Ni3IrSi8 (Pm-3m)

Ni3IrSi8 was modelled from NiSi2 (Fm-3m) by replacing 25% of the Ni by Ir in an ordered pattern.

How was it computed?
VASP relaxed the cell in r2SCAN, with PBE PAW potentials (Si, Ni, Ir), a 450 eV cutoff, Gaussian smearing of 0.1 eV. A copy was also relaxed with PBEsol (Quantum ESPRESSO).

Computing times, on virtual CPUs of a shared Intel Xeon server
Method | k-points | One run
r2SCAN (VASP) | 6×6×6 | not given
PBEsol (Quantum ESPRESSO) | 6×6×6 | 2.3 min on 4 CPUs
PBEsol+DMFT (w2dynamics) | 8×8×8 | not given
One run is the wall time to compute the 12-atom cell from scratch, at fixed geometry with those k-points, plus any analysis of its bands, orbitals and charges, which differs between methods. DMFT's k-points and times are for primitive cells, which can have fewer atoms, and one run covers its bands and all the iterations of its loop.

r2SCAN: This metal's shear constants change too much with the k-mesh or smearing to give. The properties listed below are for a state with no moment on Ni. The thermal expansion is from quasi-harmonic theory to first order, for the perfect crystal. Against 74 measured crystals, r2SCAN's mean coefficient was typically 10% off, and one time in ten 30% or more. PBEsol's was no worse, at 9% and 21%. The phonons were computed in supercells, with k-meshes of their own and a smearing of 0.3 eV. The learned potential's expansion is only a rough guide: typically 10% off PBEsol's, and at times a third or more. A metal's electrons add a small part, which the learned potential leaves out. The heat capacity is that of harmonic phonons and any free electrons at the static lattice, with the work of expansion. Against 65 measured crystals, the heat capacity in r2SCAN or PBEsol was typically 1.5% off, and one time in ten 5% or more.

Where are the atoms?
data_Ni3IrSi8
_symmetry_space_group_name_H-M 'Pm-3m'
_symmetry_Int_Tables_number 221
_cell_length_a 5.455
_cell_length_b 5.455
_cell_length_c 5.455
_cell_angle_alpha 90
_cell_angle_beta 90
_cell_angle_gamma 90
loop_
_atom_site_label
_atom_site_fract_x
_atom_site_fract_y
_atom_site_fract_z
Si1 0.2568 0.2568 0.2568
Ir1 0 0 0
Ni1 0 0.5 0.5

What does the calculation predict?
Formation energy (eV/atom): r2SCAN gives −0.417, PBEsol gives −0.486
Volume per atom (Å³): r2SCAN gives 13.53, PBEsol gives 13.54
Mean linear thermal expansion coefficient at 300 K (10⁻⁶/K): r2SCAN gives 8.41, PBEsol gives 8.36
Heat capacity at constant pressure at 300 K (J/(K·mol of atoms)): r2SCAN gives 21.7, PBEsol gives 21.8

It has no band gap in r2SCAN. Dynamical mean-field theory (PBEsol+DMFT in w2dynamics; U = 8.5 eV and J = 0.93 eV on Ni d) describes the paramagnet at 600 K. Such results depend on U and J. The paramagnet is a Fermi liquid. It has a mass enhancement of 1.0 and no large unscreened d moment.

What is known of its stability?
At 0 K, r2SCAN finds no imaginary vibration at the zone centre.